Relaxed structures: Ge9Si

Shear strain was applied to Ge9Si between [100] and [001]. The strain is the decrease of the right angle between them, in hundredths of a radian. Indices refer to the conventional cell of the ordered crystal (I-4m2). On the cubic axes of the simpler crystal in which Si and Ge aren't told apart, [001] is of the type <100> and [100] is of the type <110>. Only the atoms relaxed in the strained cells.

Ge9Si (I-4m2), +0.75% shear strain between [100] and [001], relaxed in PBEsol:
{"group": "Cm", "cell": {"a": 28.371, "b": 4.001, "c": 4.001, "beta": 97.68}, "sites": [["Ge", "2a", 0, 0, 0.9993], ["Ge", "2a", 0.0504, 0.5, 0.0512], ["Ge", "2a", 0.1008, 0.5, 0.6002], ["Ge", "2a", 0.1512, 0, 0.6521], ["Ge", "2a", 0.2018, 0, 0.2013], ["Ge", "2a", 0.2982, 0.5, 0.7973], ["Ge", "2a", 0.3488, 0, 0.8495], ["Ge", "2a", 0.3992, 0, 0.3985], ["Ge", "2a", 0.4496, 0.5, 0.4502], ["Si", "2a", 0.25, 0.5, 0.2503]]}

Ge9Si (I-4m2), +1.5% shear strain between [100] and [001], relaxed in PBEsol:
{"group": "Cm", "cell": {"a": 28.342, "b": 4.001, "c": 4.001, "beta": 97.25}, "sites": [["Ge", "2a", 0, 0, 0.9986], ["Ge", "2a", 0.0504, 0.5, 0.052], ["Ge", "2a", 0.1008, 0.5, 0.5997], ["Ge", "2a", 0.1512, 0, 0.6531], ["Ge", "2a", 0.2018, 0, 0.2008], ["Ge", "2a", 0.2982, 0.5, 0.7963], ["Ge", "2a", 0.3488, 0, 0.8502], ["Ge", "2a", 0.3992, 0, 0.3978], ["Ge", "2a", 0.4496, 0.5, 0.4509], ["Si", "2a", 0.25, 0.5, 0.2507]]}

Ge9Si (I-4m2), +2.25% shear strain between [100] and [001], relaxed in PBEsol:
{"group": "Cm", "cell": {"a": 28.313, "b": 4.001, "c": 4.001, "beta": 96.83}, "sites": [["Ge", "2a", 0, 0, 0.9979], ["Ge", "2a", 0.0504, 0.5, 0.0528], ["Ge", "2a", 0.1009, 0.5, 0.599], ["Ge", "2a", 0.1512, 0, 0.6541], ["Ge", "2a", 0.2018, 0, 0.2002], ["Ge", "2a", 0.2982, 0.5, 0.7954], ["Ge", "2a", 0.3488, 0, 0.8508], ["Ge", "2a", 0.3992, 0, 0.3969], ["Ge", "2a", 0.4496, 0.5, 0.4517], ["Si", "2a", 0.25, 0.5, 0.2512]]}
